BaMgMnO3 (Imm2)

The starting structure is Materials Project mp-2239860.

The geometry is from PBE (VASP, 520 eV cutoff) under symmetry constraints. Values from the machine-learned potential MACE-MPA-0+D3(BJ) follow a separate relaxation.

Computing times, on virtual CPUs of a shared server
Method | k-points | One run
PBE (VASP) | 5×5×5 | 3.2 min on 6 CPUs
MACE-MPA-0+D3(BJ) | n/a | under 1 s on 1 CPU
One run is the wall time to compute the 12-atom cell from scratch, at fixed geometry with those k-points, plus any analysis of its bands, orbitals and charges, which differs between methods.

The formation energy's elemental references include antiferromagnetic fcc Mn. Bulk BaMgMnO3 was computed with one antiparallel order, which can lower its symmetry. At its relaxed geometry under PBE, the parallel order ends about 150 meV per magnetic atom higher, and no other order was tried.

The crystal is orthorhombic (Imm2). Its 12-atom cell in extended XYZ format, in Å:
12
Lattice="0 -3.5733 4.2862 0 3.5744 4.2862 -5.4244 1.7867 -2.1431" pbc="T T T"
O -1.735 1.032 6.429
O -4.963 -0.755 2.143
O -4.117 1.031 0
O -1.735 1.032 2.143
O -4.963 2.819 2.143
O -4.117 1.032 4.286
Mg -5.131 2.819 4.286
Mg -5.131 2.818 0
Mn -3.8 1.032 2.143
Mn -3.8 1.032 6.429
Ba -1.751 2.819 4.286
Ba -1.751 -0.755 4.286

At 0 K, MACE-MPA-0+D3(BJ) finds no imaginary vibration at the zone centre.

Property | PBE | MACE-MPA-0+D3(BJ)
Band gap (eV) | 1.04 | n/a
Formation energy (eV/atom) | −2.227 | n/a
Volume per atom (Å³) | 13.85 | 14.06
Bulk modulus (GPa) | n/a | 90
Harmonic-mean electron mass (m_e) | 0.431 | n/a

In PBE the gap is nearly direct; the valence edge is mainly Mn d and O p.